Relaxed structures: La3Ru

In La3Ru, one Ru atom in 8 was replaced by Co, Cu or Pt. All runs used one cell of 32 atoms, in which the atoms and the lattice relaxed.

La3Ru (Pnma), relaxed in HSE12:
{"group": "Pnma", "cell": {"a": 7.324, "b": 10.057, "c": 6.911}, "sites": [["La", "4c", 0.0778, 0.25, 0.123], ["La", "8d", 0.1603, 0.0651, 0.6737], ["Ru", "4c", 0.1286, 0.75, 0.4648]]}

Co substituting for Ru in La3Ru (Pnma), 1 in 8, relaxed in r2SCAN:
32
Lattice="-7.2259 0 -6.8521 7.2148 0 -6.8386 0 -10.0392 0" pbc="T T T"
La 0.488 -7.529 -12.794
La -1.146 -4.364 -11.46
La -1.146 -0.656 -11.46
Ru 0.906 -2.51 -10.603
Ru -0.891 -7.529 -9.932
La -4.152 -2.51 -9.369
La 3.083 -2.51 -9.364
La 1.122 -9.378 -9.105
La 1.122 -5.681 -9.105
La -2.481 -9.381 -8.022
La 4.657 -9.349 -8.018
La -2.481 -5.678 -8.022
La 4.657 -5.71 -8.018
La -0.511 -2.51 -7.731
Ru -4.534 -7.529 -7.193
Co 2.642 -7.529 -7.159
Ru -2.686 -2.51 -6.518
Ru 4.514 -2.51 -6.509
La 0.636 -7.529 -6.01
La -4.737 -4.359 -5.663
La -4.737 -0.661 -5.663
La 2.499 -4.367 -5.648
La 2.499 -0.653 -5.648
La -1.122 -4.377 -4.609
La -1.122 -0.642 -4.609
La -3.056 -7.529 -4.365
La 4.115 -7.529 -4.302
Ru 0.891 -2.51 -3.719
Ru -0.911 -7.529 -3.089
La 1.113 -9.371 -2.227
La 1.113 -5.687 -2.227
La -0.524 -2.51 -0.894

Co substituting for Ru in La3Ru (Pnma), 1 in 8, relaxed in PBEsol:
32
Lattice="-7.2111 0 -6.4491 7.1969 0 -6.4331 0 -9.9336 0" pbc="T T T"
La 0.332 -7.45 -11.888
La -1.227 -4.293 -10.763
La -1.227 -0.673 -10.763
Ru 0.876 -2.483 -10.043
Ru -0.853 -7.45 -9.301
La -3.974 -2.483 -8.677
La 3.247 -2.483 -8.673
La 1.223 -9.246 -8.566
La 1.223 -5.654 -8.566
La -2.385 -9.251 -7.546
La 4.739 -9.223 -7.532
La 4.739 -5.677 -7.532
La -2.385 -5.65 -7.546
La -0.343 -2.483 -7.415
Ru -4.493 -7.45 -6.867
Co 2.678 -7.45 -6.822
Ru -2.707 -2.483 -6.077
Ru 4.471 -2.483 -6.033
La 0.444 -7.45 -5.533
La -4.818 -4.282 -5.346
La 2.396 -4.284 -5.316
La -4.818 -0.685 -5.346
La 2.396 -0.683 -5.316
La -1.215 -4.296 -4.323
La -1.215 -0.671 -4.323
La -3.196 -7.45 -4.237
La 3.913 -7.45 -4.171
Ru 0.865 -2.483 -3.561
Ru -0.909 -7.45 -2.869
La 1.187 -9.247 -2.1
La 1.187 -5.653 -2.1
La -0.377 -2.483 -0.968

Co substituting for Ru in La3Ru (Pnma), 1 in 8, relaxed in HSE06:
32
Lattice="-7.2657 0 -6.8571 7.2637 0 -6.8533 0 -10.0732 0" pbc="T T T"
La 0.509 -7.555 -12.836
La -1.167 -4.374 -11.476
La -1.167 -0.663 -11.476
Ru 0.946 -2.518 -10.58
Ru -0.914 -7.555 -10.003
La -4.184 -2.518 -9.382
La 3.097 -2.518 -9.394
La 1.156 -9.405 -9.117
La 1.156 -5.705 -9.117
La -2.471 -9.407 -8.037
La 4.716 -9.384 -8.04
La -2.471 -5.703 -8.037
La 4.716 -5.726 -8.04
La -0.518 -2.518 -7.725
Ru -4.589 -7.555 -7.176
Co 2.616 -7.555 -7.134
Ru -2.671 -2.518 -6.561
Ru 4.567 -2.518 -6.562
La 0.654 -7.555 -6.037
La -4.779 -4.366 -5.661
La -4.779 -0.67 -5.661
La 2.495 -4.364 -5.647
La 2.495 -0.672 -5.647
La -1.141 -4.386 -4.618
La -1.141 -0.651 -4.618
La -3.064 -7.555 -4.353
La 4.168 -7.555 -4.291
Ru 0.928 -2.518 -3.688
Ru -0.935 -7.555 -3.127
La 1.14 -9.396 -2.225
La 1.14 -5.714 -2.225
La -0.537 -2.518 -0.874

Co substituting for Ru in La3Ru (Pnma), 1 in 8, relaxed in HSE12:
32
Lattice="-7.2701 0 -6.9288 7.277 0 -6.9341 0 -10.0458 0" pbc="T T T"
La 0.545 -7.534 -13.027
La -1.171 -4.377 -11.597
La -1.171 -0.645 -11.597
Ru 0.945 -2.511 -10.661
Ru -0.893 -7.534 -10.158
La -4.208 -2.511 -9.529
La 3.086 -2.511 -9.547
La 1.18 -9.397 -9.222
La 1.18 -5.671 -9.222
La -2.458 -9.394 -8.122
La 4.737 -9.376 -8.127
La -2.458 -5.675 -8.122
La 4.737 -5.693 -8.127
La -0.538 -2.511 -7.771
Ru -4.593 -7.534 -7.214
Co 2.629 -7.534 -7.184
Ru -2.677 -2.511 -6.669
Ru 4.557 -2.511 -6.669
La 0.684 -7.534 -6.152
La -4.79 -4.369 -5.723
La 2.486 -4.364 -5.713
La -4.79 -0.654 -5.723
La 2.486 -0.659 -5.713
La -1.147 -4.387 -4.668
La -1.147 -0.636 -4.668
La -3.039 -7.534 -4.355
La 4.204 -7.534 -4.295
Ru 0.913 -2.511 -3.681
Ru -0.912 -7.534 -3.21
La 1.148 -9.385 -2.252
La 1.148 -5.684 -2.252
La -0.567 -2.511 -0.838

Cu substituting for Ru in La3Ru (Pnma), 1 in 8, relaxed in r2SCAN:
32
Lattice="-7.2642 0 -6.7493 7.338 0 -6.835 0 -10.062 0" pbc="T T T"
La 0.548 -7.547 -12.731
La -1.102 -4.358 -11.353
La -1.102 -0.673 -11.353
Ru 0.955 -2.516 -10.61
Ru -0.797 -7.547 -9.714
La -4.113 -2.516 -9.265
La 3.168 -2.516 -9.296
La 1.184 -9.389 -9.035
La 1.184 -5.704 -9.035
La 4.91 -9.467 -8.015
La 4.91 -5.626 -8.015
La -2.471 -9.412 -7.908
La -2.471 -5.681 -7.908
La -0.47 -2.516 -7.672
Ru -4.577 -7.547 -7.12
Cu 2.859 -7.547 -7.139
Ru 4.636 -2.516 -6.557
Ru -2.673 -2.516 -6.474
La 0.255 -7.547 -5.808
La -4.777 -4.366 -5.592
La 2.564 -4.362 -5.637
La -4.777 -0.666 -5.592
La 2.564 -0.669 -5.637
La -1.128 -4.347 -4.556
La -1.128 -0.684 -4.556
La -3.172 -7.547 -4.266
La 4.21 -7.547 -4.253
Ru 1.024 -2.516 -3.796
Ru -0.951 -7.547 -3.018
La 1.182 -9.386 -2.282
La 1.182 -5.707 -2.282
La -0.448 -2.516 -0.874

Cu substituting for Ru in La3Ru (Pnma), 1 in 8, relaxed in PBEsol:
32
Lattice="-7.239 0 -6.4134 7.2857 0 -6.4661 0 -9.9246 0" pbc="T T T"
La 0.357 -7.443 -11.953
La -1.191 -4.282 -10.755
La -1.191 -0.681 -10.755
Ru 0.931 -2.481 -10.102
Ru -0.832 -7.443 -9.216
La -3.941 -2.481 -8.658
La 3.297 -2.481 -8.691
La 1.214 -9.254 -8.604
La 1.214 -5.633 -8.604
La 4.949 -9.306 -7.585
La 4.949 -5.581 -7.585
La -2.374 -9.263 -7.47
La -2.374 -5.624 -7.47
La -0.311 -2.481 -7.386
Ru -4.535 -7.443 -6.856
Cu 2.814 -7.443 -6.82
Ru -2.706 -2.481 -6.106
Ru 4.572 -2.481 -6.126
La 0.208 -7.443 -5.429
La -4.849 -4.279 -5.327
La 2.448 -4.277 -5.338
La -4.849 -0.683 -5.327
La 2.448 -0.685 -5.338
La -1.201 -4.269 -4.302
La -1.201 -0.693 -4.302
La -3.293 -7.443 -4.197
La 4.005 -7.443 -4.056
Ru 0.964 -2.481 -3.699
Ru -0.946 -7.443 -2.762
La 1.248 -9.248 -2.145
La 1.248 -5.639 -2.145
La -0.321 -2.481 -0.966

Cu substituting for Ru in La3Ru (Pnma), 1 in 8, relaxed in HSE06:
32
Lattice="-7.3266 0 -6.7929 7.366 0 -6.8415 0 -10.1069 0" pbc="T T T"
La 0.538 -7.58 -12.785
La -1.147 -4.37 -11.414
La -1.147 -0.684 -11.414
Ru 0.956 -2.527 -10.57
Ru -0.849 -7.58 -9.807
La 3.151 -2.527 -9.352
La -4.157 -2.527 -9.329
La 1.18 -9.428 -9.051
La 1.18 -5.732 -9.051
La -2.492 -9.45 -7.952
La 4.942 -9.514 -8.037
La -2.492 -5.71 -7.952
La 4.942 -5.647 -8.037
La -0.516 -2.527 -7.692
Ru -4.668 -7.58 -7.131
Cu 2.882 -7.58 -7.119
Ru 4.669 -2.527 -6.618
Ru -2.695 -2.527 -6.541
La 0.225 -7.58 -5.811
La -4.843 -4.377 -5.619
La 2.54 -4.357 -5.632
La -4.843 -0.677 -5.619
La 2.54 -0.696 -5.632
La -1.176 -4.362 -4.588
La -1.176 -0.692 -4.588
La -3.209 -7.58 -4.271
La 4.266 -7.58 -4.232
Ru 1.061 -2.527 -3.733
Ru -0.968 -7.58 -3.128
La 1.207 -9.418 -2.284
La 1.207 -5.742 -2.284
La -0.479 -2.527 -0.877

Cu substituting for Ru in La3Ru (Pnma), 1 in 8, relaxed in HSE12:
32
Lattice="-7.3201 0 -6.8729 7.3532 0 -6.9158 0 -10.0971 0" pbc="T T T"
La 0.558 -7.573 -12.968
La -1.151 -4.38 -11.545
La -1.151 -0.668 -11.545
Ru 0.959 -2.524 -10.651
Ru -0.851 -7.573 -9.95
La -4.178 -2.524 -9.471
La 3.123 -2.524 -9.498
La 1.186 -9.434 -9.149
La 1.186 -5.712 -9.149
La -2.484 -9.455 -8.056
La 4.922 -9.521 -8.121
La -2.484 -5.691 -8.056
La 4.922 -5.624 -8.121
La -0.539 -2.524 -7.742
Ru -4.662 -7.573 -7.172
Cu 2.894 -7.573 -7.157
Ru -2.708 -2.524 -6.669
Ru 4.644 -2.524 -6.723
La 0.226 -7.573 -5.919
La -4.839 -4.385 -5.684
La 2.523 -4.364 -5.686
La -4.839 -0.664 -5.684
La 2.523 -0.684 -5.686
La -1.178 -4.371 -4.645
La -1.178 -0.678 -4.645
La -3.173 -7.573 -4.284
La 4.29 -7.573 -4.253
Ru 1.037 -2.524 -3.728
Ru -0.961 -7.573 -3.208
La 1.209 -9.42 -2.307
La 1.209 -5.726 -2.307
La -0.505 -2.524 -0.844

Pt substituting for Ru in La3Ru (Pnma), 1 in 8, relaxed in r2SCAN:
32
Lattice="-7.2638 0 -6.7638 7.3424 0 -6.8547 0 -10.0669 0" pbc="T T T"
La 0.595 -7.55 -12.74
La -1.089 -4.358 -11.378
La -1.089 -0.675 -11.378
Ru 0.964 -2.517 -10.621
Ru -0.833 -7.55 -9.804
La -4.12 -2.517 -9.272
La 3.158 -2.517 -9.317
La 1.175 -9.394 -9.043
La 1.175 -5.706 -9.043
La 4.916 -9.458 -8.025
La -2.475 -9.407 -7.95
La -2.475 -5.694 -7.95
La 4.916 -5.642 -8.025
La -0.478 -2.517 -7.69
Pt 2.831 -7.55 -7.215
Ru -4.55 -7.55 -7.128
Ru 4.63 -2.517 -6.583
Ru -2.681 -2.517 -6.481
La 0.333 -7.55 -5.803
La -4.765 -4.37 -5.599
La 2.56 -4.353 -5.639
La -4.765 -0.664 -5.599
La 2.56 -0.681 -5.639
La -1.133 -4.35 -4.566
La -1.133 -0.683 -4.566
La -3.164 -7.55 -4.264
La 4.219 -7.55 -4.327
Ru 1.019 -2.517 -3.802
Ru -0.937 -7.55 -3.043
La 1.173 -9.397 -2.264
La 1.173 -5.703 -2.264
La -0.454 -2.517 -0.876

Pt substituting for Ru in La3Ru (Pnma), 1 in 8, relaxed in PBEsol:
32
Lattice="-7.2545 0 -6.4236 7.294 0 -6.4682 0 -9.9313 0" pbc="T T T"
La 0.372 -7.448 -11.94
La -1.205 -4.278 -10.769
La -1.205 -0.688 -10.769
Ru 0.93 -2.483 -10.113
Ru -0.852 -7.448 -9.275
La -3.949 -2.483 -8.664
La 3.297 -2.483 -8.692
La 1.209 -9.266 -8.604
La 1.209 -5.631 -8.604
La 4.954 -9.302 -7.582
La 4.954 -5.595 -7.582
La -2.374 -9.261 -7.495
La -2.374 -5.636 -7.495
La -0.323 -2.483 -7.406
Ru -4.516 -7.448 -6.854
Pt 2.782 -7.448 -6.849
Ru -2.718 -2.483 -6.109
Ru 4.56 -2.483 -6.137
La 0.247 -7.448 -5.398
La -4.858 -4.278 -5.33
La 2.434 -4.275 -5.338
La -4.858 -0.687 -5.33
La 2.434 -0.69 -5.338
La -1.21 -4.269 -4.311
La -1.21 -0.696 -4.311
La -3.304 -7.448 -4.198
La 3.996 -7.448 -4.104
Ru 0.951 -2.483 -3.677
Ru -0.932 -7.448 -2.769
La 1.254 -9.254 -2.128
La 1.254 -5.643 -2.128
La -0.319 -2.483 -0.973

Pt substituting for Ru in La3Ru (Pnma), 1 in 8, relaxed in HSE06:
32
Lattice="-7.3117 0 -6.7969 7.3611 0 -6.8565 0 -10.1175 0" pbc="T T T"
La 0.584 -7.588 -12.785
La -1.123 -4.375 -11.42
La -1.123 -0.684 -11.42
Ru 0.973 -2.529 -10.581
Ru -0.876 -7.588 -9.871
La 3.15 -2.529 -9.366
La -4.163 -2.529 -9.327
La 1.183 -9.434 -9.044
La 1.183 -5.742 -9.044
La 4.919 -9.5 -8.044
La -2.491 -9.448 -7.993
La -2.491 -5.728 -7.993
La 4.919 -5.677 -8.044
La -0.51 -2.529 -7.704
Pt 2.852 -7.588 -7.199
Ru -4.621 -7.588 -7.097
Ru 4.656 -2.529 -6.614
Ru -2.684 -2.529 -6.549
La 0.329 -7.588 -5.836
La -4.818 -4.384 -5.621
La 2.534 -4.358 -5.627
La -4.818 -0.675 -5.621
La 2.534 -0.701 -5.627
La -1.173 -4.369 -4.602
La -1.173 -0.69 -4.602
La -3.179 -7.588 -4.268
La 4.255 -7.588 -4.311
Ru 1.031 -2.529 -3.721
Ru -0.944 -7.588 -3.138
La 1.186 -9.435 -2.26
La 1.186 -5.741 -2.26
La -0.496 -2.529 -0.865

Pt substituting for Ru in La3Ru (Pnma), 1 in 8, relaxed in HSE12:
32
Lattice="-7.3054 0 -6.8861 7.3464 0 -6.9379 0 -10.0967 0" pbc="T T T"
La 0.603 -7.573 -12.979
La -1.129 -4.385 -11.561
La -1.129 -0.664 -11.561
Ru 0.97 -2.524 -10.673
Ru -0.875 -7.573 -10.023
La -4.196 -2.524 -9.484
La 3.121 -2.524 -9.529
La 1.191 -9.434 -9.159
La 1.191 -5.711 -9.159
La 4.896 -9.495 -8.135
La -2.491 -9.443 -8.106
La -2.491 -5.702 -8.106
La 4.896 -5.65 -8.135
La -0.538 -2.524 -7.761
Pt 2.865 -7.573 -7.252
Ru -4.605 -7.573 -7.146
Ru -2.687 -2.524 -6.671
Ru 4.64 -2.524 -6.712
La 0.341 -7.573 -5.977
La -4.818 -4.39 -5.696
La 2.514 -4.364 -5.689
La -4.818 -0.659 -5.696
La 2.514 -0.684 -5.689
La -1.177 -4.376 -4.668
La -1.177 -0.672 -4.668
La -3.132 -7.573 -4.288
La 4.273 -7.573 -4.321
Ru 0.991 -2.524 -3.713
Ru -0.922 -7.573 -3.233
La 1.182 -9.431 -2.284
La 1.182 -5.714 -2.284
La -0.53 -2.524 -0.828
